Computed properties of TiTaMo5 (Fmm2)

The starting structure is that of Mo (Im-3m), with 1/7 of the Mo replaced by Ta and 1/7 of the Mo replaced by Ti in one ordered arrangement.

How was it computed?
Our DFT code relaxed the cell in r2SCAN, with our DFT code's soft PAW datasets, plane waves to 500 eV, Gaussian smearing of 0.1 eV. A copy was also relaxed with the hybrid HSE06 (our DFT code), PBEsol (our DFT code) and the machine-learned potential MACE-MPA-0.

Computing times, on virtual CPUs of a shared AMD EPYC server
Method | k-points | One run
r2SCAN (our DFT code) | 14×14×14 | 5.3 min on 6 CPUs
r2SCAN (VASP) | 14×14×14 | not given
PBEsol (our DFT code) | 14×14×14 | 3.9 min on 2 CPUs
r2SCAN+SOC (our DFT code) | 14×14×14 | 2.7 min on 8 CPUs
HSE06 (our DFT code) | 11×11×11 | 80 s on 16 CPUs
MACE-MPA-0 | n/a | under 1 s on 1 CPU
PBEsol+DMFT (w2dynamics) | 14×14×14 | not given
One run is the wall time to compute the 7-atom cell from scratch, at fixed geometry with those k-points, plus any analysis of its bands, orbitals and charges, which differs between methods. DMFT's k-points and times are for primitive cells, which can have fewer atoms, and one run covers its bands and all the iterations of its loop.

HSE06 tends to make a metal's bands too wide and its moments too large, so a GGA is often nearer to measurement. The density of states is a broadened average over interpolated bands, and can be 20% or more from the value at the Fermi level itself.

Where are the atoms?
data_TiTaMo5
_symmetry_space_group_name_H-M 'Fmm2'
_symmetry_Int_Tables_number 42
_cell_length_a 3.172
_cell_length_b 4.538
_cell_length_c 31.087
_cell_angle_alpha 90
_cell_angle_beta 90
_cell_angle_gamma 90
loop_
_atom_site_label
_atom_site_fract_x
_atom_site_fract_y
_atom_site_fract_z
Ti1 0 0 0.1437
Mo1 0 0 0.5731
Mo2 0 0 0.7153
Mo3 0 0 0.2853
Mo4 0 0 0.8561
Mo5 0 0 0.4264
Ta1 0 0 0

What does the calculation predict?
Formation energy (eV/atom): r2SCAN gives −0.054, HSE06 gives −0.037, PBEsol gives −0.062, MACE-MPA-0 gives −0.064
Volume per atom (Å³): r2SCAN gives 15.98, HSE06 gives 15.80, PBEsol gives 15.64, MACE-MPA-0 gives 16.14
Bulk modulus (GPa): MACE-MPA-0 gives 256
Density of states at E_F (states/eV per atom): r2SCAN gives 0.77, HSE06 gives 0.63, PBEsol gives 0.79

It has no band gap in r2SCAN, and the states at the Fermi level are mainly Mo d and Ti d. It has none in HSE06 either. Dynamical mean-field theory (PBEsol+DMFT in w2dynamics; U = 3.2 eV and J = 0.53 eV on Mo d; U = 3.7 eV and J = 0.57 eV on Ti d) describes the paramagnet at 600 K. Such results depend on U and J. The paramagnet is a Fermi liquid. It has a mass enhancement of 1.1 and no large unscreened d moment.

What is known of its stability?
At 0 K, MACE-MPA-0 finds no imaginary vibration in a supercell of 28 atoms.